Relaxed structures: Li2SbNbO6

Films of Li2SbNbO6 with (11-20) faces were cut to different thicknesses. Each has the bulk's composition, and bare surfaces. Indices refer to the conventional cell of the ordered crystal (R-3). The in-plane lattice was held at the bulk's, and all atoms relaxed.

The (11-20) surface of Li2SbNbO6 (R-3), 5.1 Å film, relaxed in PBEsol (Quantum ESPRESSO):
20
Lattice="7.5097 -0.0032 0 -0.4402 5.4466 0 0 0 17.5522" pbc="T T F"
O 2.928 1.188 6.399
O 6.874 4.49 6.578
Li 1.208 5.171 6.658
Li 5.768 0.116 7.056
O 5.374 2.129 7.293
Nb 3.375 2.41 7.593
O 1.59 3.324 7.552
Sb 7.092 3.051 7.78
O 3.978 4.423 8.014
O 0.172 1.19 8.301
O 3.363 1.531 9.251
O 6.627 3.742 9.538
Sb 3.513 5.114 9.772
Nb 0.159 0.311 9.959
O 1.505 4.844 10
O 5.671 0.589 10.259
Li 5.277 2.602 10.496
Li 1.886 2.998 10.894
O 3.73 3.675 10.975
O 0.607 1.533 11.153

The (11-20) surface of Li2SbNbO6 (R-3), 7.7 Å film, relaxed in PBEsol (Quantum ESPRESSO):
30
Lattice="7.5097 -0.0032 0 -0.4402 5.4466 0 0 0 20.127" pbc="T T F"
O -0.045 4.325 6.546
O 3.031 1.153 6.591
O 5.382 2.679 6.897
Li 5.579 5.036 7.292
Li 1.499 5.185 7.33
Nb 3.595 2.509 7.568
Sb 7.26 2.799 7.629
O 1.674 2.896 8.106
O 7.023 0.961 8.329
O 3.872 4.493 8.399
O 4.062 1.777 9.232
O 6.665 3.715 9.244
O 1.857 0.054 9.423
Li 1.951 2.322 9.957
Nb 0 0 10.064
Sb 3.755 -0.002 10.064
Li 5.119 3.121 10.17
O 5.213 5.389 10.704
O 0.404 1.728 10.883
O 3.007 3.667 10.895
O 3.197 0.951 11.728
O 0.046 4.483 11.798
O 5.395 2.548 12.021
Sb -0.19 2.644 12.498
Nb 3.475 2.934 12.559
Li 5.57 0.258 12.797
Li 1.49 0.407 12.835
O 1.688 2.765 13.23
O 4.039 4.291 13.536
O 7.114 1.119 13.581

The (11-20) surface of Li2SbNbO6 (R-3), 10.3 Å film, relaxed in PBEsol (Quantum ESPRESSO):
40
Lattice="7.5097 -0.0032 0 -0.4402 5.4466 0 0 0 22.7018" pbc="T T F"
O 2.932 1.386 6.419
O -0.167 4.509 6.658
O 5.447 2.509 6.906
Li 1.425 5.41 7.218
Li 5.593 5.369 7.274
Nb 3.624 2.548 7.551
Sb 7.247 2.944 7.705
O 1.654 2.93 8.15
O 3.84 4.54 8.187
O 7.027 1.119 8.496
O 4.008 1.695 9.17
O 6.581 3.764 9.345
O 1.835 0.08 9.395
Sb 3.309 5.298 9.943
Li 1.912 2.285 10.004
Nb 0.018 0.052 10.132
Li 5.646 2.264 10.183
O 5.596 0.126 10.633
O 2.99 3.622 10.919
O 0.315 1.741 11.111
O 3.22 0.981 11.591
O 0.104 4.547 11.783
O 5.448 2.593 12.069
Li 5.398 0.455 12.519
Nb 3.516 2.67 12.57
Li 1.622 0.436 12.698
Sb -0.214 2.87 12.759
O 1.7 2.641 13.306
O 4.024 4.401 13.357
O 7.036 1.024 13.532
O 4.018 1.6 14.206
O 6.764 3.625 14.515
O 1.441 5.238 14.552
Sb 3.357 5.222 14.997
Nb 7.421 0.17 15.151
Li 5.012 2.796 15.427
Li 1.67 2.758 15.484
O 5.597 0.209 15.795
O 3.262 3.66 16.044
O 0.602 1.336 16.282
